Relaxed structures: FeMn3Zn4

Biaxial strain was applied to FeMn3Zn4 in the (001) plane. Positive strain is tensile. The atoms and the rest of the lattice relaxed, so that the only stress is the imposed one.

FeMn3Zn4 (P4/mmm), spin-polarized, relaxed in PBEsol (GPAW):
{"group": "P4/mmm", "cell": {"a": 5.28, "c": 3.596}, "sites": [["Fe", "1c", 0.5, 0.5, 0], ["Mn", "1a", 0, 0, 0], ["Mn", "2f", 0, 0.5, 0], ["Zn", "4k", 0.2514, 0.2514, 0.5]]}

FeMn3Zn4 (P4/mmm), +1% biaxial strain in the (001) plane, spin-polarized, relaxed in PBEsol (GPAW):
{"group": "P4/mmm", "cell": {"a": 5.333, "c": 3.546}, "sites": [["Fe", "1c", 0.5, 0.5, 0], ["Mn", "1a", 0, 0, 0], ["Mn", "2f", 0, 0.5, 0], ["Zn", "4k", 0.2514, 0.2514, 0.5]]}

FeMn3Zn4 (P4/mmm), +2% biaxial strain in the (001) plane, spin-polarized, relaxed in PBEsol (GPAW):
{"group": "P4/mmm", "cell": {"a": 5.386, "c": 3.495}, "sites": [["Fe", "1c", 0.5, 0.5, 0], ["Mn", "1a", 0, 0, 0], ["Mn", "2f", 0, 0.5, 0], ["Zn", "4k", 0.2515, 0.2515, 0.5]]}

FeMn3Zn4 (P4/mmm), +3% biaxial strain in the (001) plane, spin-polarized, relaxed in PBEsol (GPAW):
{"group": "P4/mmm", "cell": {"a": 5.438, "c": 3.443}, "sites": [["Fe", "1c", 0.5, 0.5, 0], ["Mn", "1a", 0, 0, 0], ["Mn", "2f", 0, 0.5, 0], ["Zn", "4k", 0.2517, 0.2517, 0.5]]}

FeMn3Zn4 (P4/mmm), +3% biaxial strain in the (001) plane, other dimensions held, spin-polarized, relaxed in PBEsol (GPAW):
{"group": "P4/mmm", "cell": {"a": 5.438, "c": 3.596}, "sites": [["Fe", "1c", 0.5, 0.5, 0], ["Mn", "1a", 0, 0, 0], ["Mn", "2f", 0, 0.5, 0], ["Zn", "4k", 0.2517, 0.2517, 0.5]]}
